Relaxed structures: Ga3ScO6

The Sc and Ga atoms of Ga3ScO6 were arranged in different patterns on the sites that they share. All patterns used one cell of 20 atoms with 8 of these sites, and the atoms and the lattice relaxed.

Ga3ScO6 (R3), R3 order with 50% unlike pairs, relaxed in PBEsol (VASP):
{"group": "R3", "cell": {"a": 5.084, "c": 13.664}, "sites": [["Ga", "3a", 0, 0, 0.1428], ["Ga", "3a", 0, 0, 0.3536], ["Ga", "3a", 0, 0, 0.6463], ["O", "9b", 0.0026, 0.6924, 0.7482], ["O", "9b", 0.0192, 0.3051, 0.2512], ["Sc", "3a", 0, 0, 0.8592]]}

Ga3ScO6 (R3), R3 order with 39% unlike pairs, relaxed in PBEsol (VASP):
{"group": "R3", "cell": {"a": 5.086, "c": 27.308}, "sites": [["Ga", "3a", 0, 0, 0.1779], ["Ga", "3a", 0, 0, 0.4295], ["Ga", "3a", 0, 0, 0.5713], ["Ga", "3a", 0, 0, 0.6767], ["Ga", "3a", 0, 0, 0.8222], ["Ga", "3a", 0, 0, 0.9253], ["O", "9b", 0.0019, 0.3089, 0.1265], ["O", "9b", 0.0027, 0.6969, 0.8745], ["O", "9b", 0.0201, 0.3056, 0.6232], ["O", "9b", 0.0208, 0.7109, 0.3753], ["Sc", "3a", 0, 0, 0.0711], ["Sc", "3a", 0, 0, 0.3201]]}

Ga3ScO6 (R-3), relaxed in PBEsol (VASP):
{"group": "R-3", "cell": {"a": 5.087, "c": 27.288}, "sites": [["Ga", "6c", 0, 0, 0.0714], ["Ga", "6c", 0, 0, 0.3219], ["Ga", "6c", 0, 0, 0.4252], ["O", "18f", 0.0002, 0.3044, 0.3741], ["O", "18f", 0.016, 0.7081, 0.1228], ["Sc", "6c", 0, 0, 0.18]]}
